Orthorhombic Ti4Ir2Si3Ge from first principles

Ti4Ir2Si3Ge was derived from Ti2PdSi2 (P4/mbm) by replacing 25% of the Si by Ge in an ordered pattern, then replacing Pd by Ir, then rearranging the Ge and Si atoms into a pattern of space group Imma.

Method
Our DFT code relaxed the cell in r2SCAN, with our DFT code's soft PAW datasets, plane waves to 500 eV, Gaussian smearing of 0.1 eV. That geometry also served for the hybrid HSE06 (our DFT code) and the hybrid HSE12+SOC (our DFT code). A copy was also relaxed with PBEsol (our DFT code).

Computing times, on virtual CPUs of a shared AMD EPYC server
Method | k-points | One run
r2SCAN (our DFT code) | 5×5×5 | 2.3 min on 1 CPU
r2SCAN (GPAW) | 5×5×5 | not given
PBEsol (our DFT code) | 5×5×5 | 80 s on 1 CPU
r2SCAN+SOC (our DFT code) | 5×5×5 | 2 min on 4 CPUs
HSE06 (our DFT code) | 5×5×5 | 2.3 min on 8 CPUs
HSE12+SOC (our DFT code) | 5×5×5 | 11 min on 16 CPUs
One run is the wall time to compute the 20-atom cell from scratch, at fixed geometry with those k-points, plus any analysis of its bands, orbitals and charges, which differs between methods.

HSE06 tends to make a metal's bands too wide and its moments too large, so a GGA is often nearer to measurement. HSE12+SOC tends to make a metal's bands too wide and its moments too large, so a GGA is often nearer to measurement. HSE12 is a refit of the screened hybrid HSE06, with more exact exchange. The density of states is a broadened average over interpolated bands, and can be 20% or more from the value at the Fermi level itself. The k-mesh alone can make changes of about 3% in the density of states, so its trend here is hardly resolved.

Structure
Orthorhombic, Imma (No. 74), with a = 7.840 Å, b = 8.726 Å, c = 8.658 Å
Ge 4e (0, 3/4, 0.118)
Si 4e (0, 1/4, 0.606), 8h (0, 0.114, 0.250)
Ti 8i (0.247, 1/4, 0.088), 8g (1/4, 0.084, 3/4)
Ir 4b (0, 0, 1/2), 4a (0, 0, 0)

Properties
Property | Method and value
Formation energy (eV/atom) | r2SCAN gives −0.895, PBEsol gives −0.893
Volume per atom (Å³) | r2SCAN gives 14.81, PBEsol gives 14.59
Density of states within 0.4 eV of E_F (states/eV per atom) | r2SCAN gives 0.49, HSE06 gives 0.31, PBEsol gives 0.56, HSE12+SOC gives 0.26

It has no band gap in r2SCAN, and the states at the Fermi level are mainly Ti d. It has none in HSE06 or HSE12+SOC either.

Stability
At 0 K, the machine-learned potential PET-OMat-S finds no imaginary vibration at the zone centre. In r2SCAN another ordering, of space group Immm, lies 5 meV/atom lower.